Relaxed structures: LaOH

In LaOH, a fraction x of the La atoms was replaced by Y. Every composition used one cell of 24 atoms with 8 of these sites, and the atoms and the lattice relaxed.

YOH (P4/nmm), relaxed in PBE (Quantum ESPRESSO):
{"group": "P4/nmm", "origin": 2, "cell": {"a": 7.549, "c": 5.321}, "sites": [["H", "8i", 0.0222, 0.25, 0.2453], ["O", "8i", 0.0158, 0.75, 0.2571], ["Y", "2a", 0.25, 0.75, 0], ["Y", "2c", 0.25, 0.25, 0.9477], ["Y", "4e", 0, 0, 0.5]]}
